Crystal record: PbGeSi (P3m1)

This crystal was modelled from SnGeSi (P3m1; itself made from Si by substitution) by replacing Sn by Pb.

How was it computed?
The geometry is from PBEsol (VASP, 520 eV cutoff) under symmetry constraints. Values from the machine-learned potential MACE-MPA-0 follow a separate relaxation.

Computing times, on virtual CPUs of a shared server
Method | k-points | One run
PBEsol (VASP) | 8×8×2 | 4 min on 2 CPUs
MACE-MPA-0 | n/a | under 1 s on 1 CPU
One run is the wall time to compute the 12-atom cell from scratch, at fixed geometry with those k-points, plus any analysis of its bands, orbitals and charges, which differs between methods.

The density of states is a broadened average over interpolated bands, and can be 20% or more from the value at the Fermi level itself.

Where are the atoms?
data_PbGeSi
_symmetry_space_group_name_H-M 'P3m1'
_symmetry_Int_Tables_number 156
_cell_length_a 4.213
_cell_length_b 4.213
_cell_length_c 21.114
_cell_angle_alpha 90
_cell_angle_beta 90
_cell_angle_gamma 120
loop_
_atom_site_label
_atom_site_fract_x
_atom_site_fract_y
_atom_site_fract_z
Si1 0.6667 0.3333 0.6303
Si2 0.3333 0.6667 0.3382
Si3 0.6667 0.3333 0.3096
Si4 0.3333 0.6667 0.0446
Ge1 0.3333 0.6667 0.8064
Ge2 0.6667 0.3333 0.5179
Ge3 0.3333 0.6667 0.1591
Ge4 0.6667 0.3333 0.1945
Pb1 0.6667 0.3333 0.9982
Pb2 0.6667 0.3333 0.8576
Pb3 0.3333 0.6667 0.6781
Pb4 0.3333 0.6667 0.4655

What does the calculation predict?
Method | Formation energy (eV/atom) | Volume per atom (Å³) | Bulk modulus (GPa) | Density of states within 0.4 eV of E_F (states/eV per atom)
PBEsol | 0.323 | 27.04 | n/a | 0.21
MACE-MPA-0 | 0.275 | 27.98 | 49 | n/a

It has no band gap in PBEsol.

What is known of its stability?
At 0 K, MACE-MPA-0 finds no imaginary vibration in a supercell of 48 atoms. In PBEsol it is unstable against its elements.